Relaxed structures: Os

Biaxial strain was applied to pure Os in the (0001) plane. Positive strain is tensile. The atoms and the rest of the lattice relaxed, so that the only stress is the imposed one.

Os (P63/mmc), -1.6% biaxial strain in the (0001) plane, relaxed in PBEsol (our DFT code):
{"group": "P6_3/mmc", "cell": {"a": 2.684, "c": 4.341}, "sites": [["Os", "2c", "1/3", "2/3", 0.25]]}

Os (P63/mmc), -1.6% biaxial strain in the (0001) plane, relaxed in optB86b-vdW (VASP):
{"group": "P6_3/mmc", "cell": {"a": 2.703, "c": 4.371}, "sites": [["Os", "2c", "1/3", "2/3", 0.25]]}

Os (P63/mmc), -1.6% biaxial strain in the (0001) plane, relaxed in r2SCAN (our DFT code):
{"group": "P6_3/mmc", "cell": {"a": 2.693, "c": 4.351}, "sites": [["Os", "2c", "1/3", "2/3", 0.25]]}

Os (P63/mmc), -0.8% biaxial strain in the (0001) plane, relaxed in PBEsol (our DFT code):
{"group": "P6_3/mmc", "cell": {"a": 2.706, "c": 4.325}, "sites": [["Os", "2c", "1/3", "2/3", 0.25]]}

Os (P63/mmc), -0.8% biaxial strain in the (0001) plane, relaxed in optB86b-vdW (VASP):
{"group": "P6_3/mmc", "cell": {"a": 2.725, "c": 4.353}, "sites": [["Os", "2c", "1/3", "2/3", 0.25]]}

Os (P63/mmc), -0.8% biaxial strain in the (0001) plane, relaxed in r2SCAN (our DFT code):
{"group": "P6_3/mmc", "cell": {"a": 2.715, "c": 4.336}, "sites": [["Os", "2c", "1/3", "2/3", 0.25]]}

Os (P63/mmc), +0.8% biaxial strain in the (0001) plane, relaxed in PBEsol (our DFT code):
{"group": "P6_3/mmc", "cell": {"a": 2.75, "c": 4.292}, "sites": [["Os", "2c", "1/3", "2/3", 0.25]]}

Os (P63/mmc), +0.8% biaxial strain in the (0001) plane, relaxed in optB86b-vdW (VASP):
{"group": "P6_3/mmc", "cell": {"a": 2.769, "c": 4.318}, "sites": [["Os", "2c", "1/3", "2/3", 0.25]]}

Os (P63/mmc), +0.8% biaxial strain in the (0001) plane, relaxed in r2SCAN (our DFT code):
{"group": "P6_3/mmc", "cell": {"a": 2.759, "c": 4.301}, "sites": [["Os", "2c", "1/3", "2/3", 0.25]]}

Os (P63/mmc), +1.6% biaxial strain in the (0001) plane, relaxed in PBEsol (our DFT code):
{"group": "P6_3/mmc", "cell": {"a": 2.772, "c": 4.273}, "sites": [["Os", "2c", "1/3", "2/3", 0.25]]}

Os (P63/mmc), +1.6% biaxial strain in the (0001) plane, relaxed in optB86b-vdW (VASP):
{"group": "P6_3/mmc", "cell": {"a": 2.791, "c": 4.299}, "sites": [["Os", "2c", "1/3", "2/3", 0.25]]}

Os (P63/mmc), +1.6% biaxial strain in the (0001) plane, relaxed in r2SCAN (our DFT code):
{"group": "P6_3/mmc", "cell": {"a": 2.781, "c": 4.282}, "sites": [["Os", "2c", "1/3", "2/3", 0.25]]}

Os (P63/mmc), +1.6% biaxial strain in the (0001) plane, relaxed in PBE (SIESTA):
{"group": "P6_3/mmc", "cell": {"a": 2.802, "c": 4.32}, "sites": [["Os", "2c", "1/3", "2/3", 0.25]]}

Os (P63/mmc), +1.6% biaxial strain in the (0001) plane, other dimensions held, relaxed in PBEsol (our DFT code):
{"group": "P6_3/mmc", "cell": {"a": 2.772, "c": 4.31}, "sites": [["Os", "2c", "1/3", "2/3", 0.25]]}

Os (P63/mmc), +1.6% biaxial strain in the (0001) plane, other dimensions held, relaxed in optB86b-vdW (VASP):
{"group": "P6_3/mmc", "cell": {"a": 2.791, "c": 4.337}, "sites": [["Os", "2c", "1/3", "2/3", 0.25]]}

Os (P63/mmc), +1.6% biaxial strain in the (0001) plane, other dimensions held, relaxed in r2SCAN (our DFT code):
{"group": "P6_3/mmc", "cell": {"a": 2.781, "c": 4.318}, "sites": [["Os", "2c", "1/3", "2/3", 0.25]]}
